Computed properties of In4ScAlN6 (Cm)

This crystal was derived from In2GaN3 (Cmc21; itself made from InN by substitution) by replacing Ga by Al, then replacing 50% of the Al by Sc in an ordered pattern.

Our DFT code relaxed the cell in PBE, with our DFT code's soft PAW datasets, plane waves to 420 eV, Gaussian smearing of 0.02 eV. That geometry also served for the hybrid HSEsol (our DFT code). A copy was also relaxed with the machine-learned potential MACE-MPA-0.

Computing times, on virtual CPUs of a shared Intel Xeon (Granite Rapids) server
Method | k-points | One run
PBE (our DFT code) | 7×4×7 | 2.6 min on 1 CPU
SCAN (VASP) | 7×4×7 | not given
HSEsol (our DFT code) | 4×3×4 | 2.6 min on 4 CPUs
MACE-MPA-0 | n/a | under 1 s on 1 CPU
One run is the wall time to compute the 12-atom cell from scratch, at fixed geometry with those k-points, plus any analysis of its bands, orbitals and charges, which differs between methods.

data_In4ScAlN6
_symmetry_space_group_name_H-M 'Cm'
_symmetry_Int_Tables_number 8
_cell_length_a 18.138
_cell_length_b 3.485
_cell_length_c 5.611
_cell_angle_alpha 90
_cell_angle_beta 90.43
_cell_angle_gamma 90
loop_
_atom_site_label
_atom_site_fract_x
_atom_site_fract_y
_atom_site_fract_z
N1 0.6068 0 0.3895
N2 0.0429 0 0.8741
N3 0.9471 0 0.3426
N4 0.4006 0 0.8978
N5 0.2807 0 0.3884
N6 0.7203 0 0.8885
Sc1 0.0528 0 0.4961
Al1 0.9454 0 0.0015
In1 0.6049 0 0.9986
In2 0.3945 0 0.5006
In3 0.2828 0 0.0015
In4 0.7212 0 0.5008

Band gap (eV): PBE gives 0.72, HSEsol gives 1.62
Formation energy (eV/atom): PBE gives −0.383, MACE-MPA-0 gives −0.467
Volume per atom (Å³): PBE gives 14.78, MACE-MPA-0 gives 14.81
Bulk modulus (GPa): PBE gives 133, MACE-MPA-0 gives 121
Harmonic-mean electron mass (m_e): PBE gives 0.147
Harmonic-mean hole mass (m_e): PBE gives 0.42

In PBE the gap is direct; the valence edge is mainly N p; the conduction edge is mainly N s and In s.

At 0 K, PBE finds no imaginary vibration at the zone centre. Its PBE energy of mixing from In2AlN3 and In2ScN3 in the Cmc21 structure is +11 meV/atom.